Relaxed structures: CrAl

One point defect at a time was put into CrAl: Cr vacancy; Al-on-Cr antisite. The perfect cell has 36 atoms. Its lattice was held, and the atoms relaxed.

CrAl (Imma), relaxed in r2SCAN:
{"group": "Imma", "cell": {"a": 3.036, "b": 4.177, "c": 8.172}, "sites": [["Al", "4e", 0, 0.25, 0.3873], ["Cr", "4e", 0, 0.25, 0.8514]]}

A neutral Cr vacancy in CrAl (Imma), 36-atom cell, spin-polarized, relaxed in r2SCAN (doubtful):
{"group": "Imm2", "cell": {"a": 9.107, "b": 12.531, "c": 8.172}, "sites": [["Al", "2a", 0, 0, 0.7203], ["Al", "2b", 0, 0.5, 0.9536], ["Al", "4c", 0.1547, 0, 0.4406], ["Al", "4c", 0.1718, 0.5, 0.2176], ["Al", "4d", 0, 0.1693, 0.9443], ["Al", "4d", 0, 0.3334, 0.7166], ["Al", "8e", 0.1558, 0.1608, 0.2167], ["Al", "8e", 0.1693, 0.3348, 0.4506], ["Cr", "2b", 0, 0.5, 0.473], ["Cr", "4c", 0.1623, 0, 0.983], ["Cr", "4c", 0.1635, 0.5, 0.6944], ["Cr", "4d", 0, 0.1716, 0.4823], ["Cr", "4d", 0, 0.3344, 0.1919], ["Cr", "8e", 0.17, 0.1694, 0.6932], ["Cr", "8e", 0.1703, 0.3358, 0.9711]]}

A neutral Cr vacancy in CrAl (Imma), 36-atom cell, spin-polarized, relaxed in PBEsol (doubtful):
{"group": "Imm2", "cell": {"a": 9.085, "b": 12.497, "c": 8.152}, "sites": [["Al", "2a", 0, 0, 0.7198], ["Al", "2b", 0, 0.5, 0.9463], ["Al", "4c", 0.1575, 0.5, 0.2267], ["Al", "4c", 0.1688, 0, 0.4488], ["Al", "4d", 0, 0.166, 0.9462], ["Al", "4d", 0, 0.331, 0.7238], ["Al", "8e", 0.158, 0.339, 0.4468], ["Al", "8e", 0.1684, 0.166, 0.2189], ["Cr", "2a", 0, 0, 0.1889], ["Cr", "4c", 0.1646, 0.5, 0.6869], ["Cr", "4c", 0.1661, 0, 0.9809], ["Cr", "4d", 0, 0.1686, 0.4832], ["Cr", "4d", 0, 0.3295, 0.1741], ["Cr", "8e", 0.1696, 0.3308, 0.9781], ["Cr", "8e", 0.1701, 0.1649, 0.6867]]}

A neutral Al-on-Cr antisite in CrAl (Imma), 36-atom cell, spin-polarized, relaxed in PBEsol:
{"group": "Imm2", "cell": {"a": 9.085, "b": 12.497, "c": 8.152}, "sites": [["Al", "2a", 0, 0, 0.7222], ["Al", "2b", 0, 0.5, 0.4591], ["Al", "2b", 0, 0.5, 0.9467], ["Al", "4c", 0.1601, 0, 0.4425], ["Al", "4c", 0.1768, 0.5, 0.2079], ["Al", "4d", 0, 0.167, 0.9479], ["Al", "4d", 0, 0.3344, 0.7238], ["Al", "8e", 0.1661, 0.1667, 0.2219], ["Al", "8e", 0.173, 0.3298, 0.4471], ["Cr", "2a", 0, 0, 0.1814], ["Cr", "4c", 0.1709, 0.5, 0.6942], ["Cr", "4c", 0.171, 0, 0.9811], ["Cr", "4d", 0, 0.1696, 0.4818], ["Cr", "4d", 0, 0.3354, 0.189], ["Cr", "8e", 0.1658, 0.1671, 0.6865], ["Cr", "8e", 0.1669, 0.3351, 0.983]]}
